Computed properties of LaRh2GeP (I4mm)

This crystal was modelled from BaRh2GeP (I4mm) by replacing Ba by La.

We optimised the atoms and lattice with plane-wave PBEsol in our DFT code, keeping the symmetry. For comparison we relaxed it with the hybrid HSE06 (our DFT code).

Computing times, on virtual CPUs of a shared AMD EPYC server
Method | k-points | One run
PBEsol (our DFT code) | 10×10×10 | 39 s on 1 CPU
r2SCAN+rVV10 (VASP) | 10×10×10 | not given
HSE06 (our DFT code) | 8×8×8 | 63 s on 4 CPUs
One run is the wall time to compute the 5-atom cell from scratch, at fixed geometry with those k-points, plus any analysis of its bands, orbitals and charges, which differs between methods.

The cell's proportions changed by 25% as it relaxed. The formation energy's elemental references include orthorhombic P. The plasma energy is the unscreened one, from the bands' slopes on the Fermi surface, which was sampled on a fine grid of its own, and not on the k-mesh. It is not the plasmon's energy, which is shifted by transitions between bands. Among metals that have been measured, Drude fits to optical data mostly come within 10% of such values for simple and noble metals. They are up to about 40% lower for transition metals and their compounds, and lower still for strongly correlated ones. The mean over directions is a root mean square. The resistivity is only the part that phonons cause in a perfect, ordered crystal, by the Boltzmann equation with harmonic phonons and no thermal expansion. In tests, half of 74 compounds measured 1.1 to 2 times r2SCAN's value, or 1.2 to 2.1 times PBEsol's, in part from their defects. A quarter measured more, carbides often several times as much, and a few about a third less than was computed. The mean over directions is the inverse of the mean conductivity, and is near a polycrystal's value. HSE06 tends to make a metal's bands too wide and its moments too large, so a GGA is often nearer to measurement.

{"space_group": "I4mm (No. 107)", "abc_angstrom": [4.073, 4.073, 10.331], "angles": [90, 90, 90], "sites": [["P", "2a", 0, 0, 0.3807], ["Ge", "2a", 0, 0, 0.625], ["Rh", "4b", 0, 0.5, 0.2615], ["La", "2a", 0, 0, 0.0022]]}

At 0 K, PBEsol finds no imaginary vibration in a supercell of 320 atoms.

Property | Method and value
Formation energy (eV/atom) | PBEsol gives −1.057, HSE06 gives −1.208
Volume per atom (Å³) | PBEsol gives 17.14, HSE06 gives 17.30
Resistivity from phonons at 300 K (mean over directions), in μΩ cm | PBEsol gives 39.1
Drude plasma energy (mean over directions), in eV | PBEsol gives 3.65

It has no band gap in PBEsol. It has none in HSE06 either.